Crystal record: Ga6P5Sb (Cm)

The starting structure is that of GaP (R-3m), with 1/6 of the P replaced by Sb in one ordered arrangement.

Method
We optimised the atoms and lattice with plane-wave HSE06 in our DFT code, keeping the symmetry. For comparison we relaxed it with r2SCAN (our DFT code) and the machine-learned potential MACE-MPA-0+D3(BJ).

Computing times, on virtual CPUs of a shared AMD EPYC server
Method | k-points | One run
HSE06 (our DFT code) | 4×4×4 | 2.4 min on 2 CPUs
r2SCAN (our DFT code) | 4×4×4 | 84 s on 1 CPU
r2SCAN+rVV10 (our DFT code) | 4×4×4 | 42 s on 1 CPU
mBEEF (VASP) | 4×4×4 | not given
HISS (our DFT code) | 2×2×2 | 46 s on 1 CPU
MACE-MPA-0+D3(BJ) | n/a | under 1 s on 1 CPU
One run is the wall time to compute the 12-atom cell from scratch, at fixed geometry with those k-points, plus any analysis of its bands, orbitals and charges, which differs between methods.

Spin-orbit coupling is left out of the properties listed below, though the crystal holds Sb. The formation energy's elemental references include orthorhombic P.

Properties
Method | Band gap (eV) | Formation energy (eV/atom) | Volume per atom (Å³) | Bulk modulus (GPa)
HSE06 | 1.13 | −0.298 | 21.80 | n/a
r2SCAN | 0.76 | −0.303 | 21.64 | n/a
MACE-MPA-0+D3(BJ) | n/a | −0.220 | 21.20 | 80

In HSE06 the gap is indirect. PBEsol in our DFT code disagrees on the band gap, giving 0.43 eV. The hybrid HISS in our DFT code disagrees on the band gap, giving 1.43 eV.

Stability
At 0 K, PBEsol in our DFT code finds no imaginary vibration at the zone centre.

Structure
The crystal is monoclinic, Cm (No. 8), with a = 6.813 Å, b = 11.808 Å, c = 6.884 Å, β = 109.1°. Its sites are P 4b (0.276, 0.3348, 0.830), 4b (0.390, 0.3348, 0.171), 2a (0.270, 0, 0.800); Ga 4b (0.398, 0.1713, 0.693), 4b (0.257, 0.1828, 0.312), 2a (0.900, 0, 0.693), 2a (0.796, 0, 0.314); Sb 2a (0.393, 0, 0.182).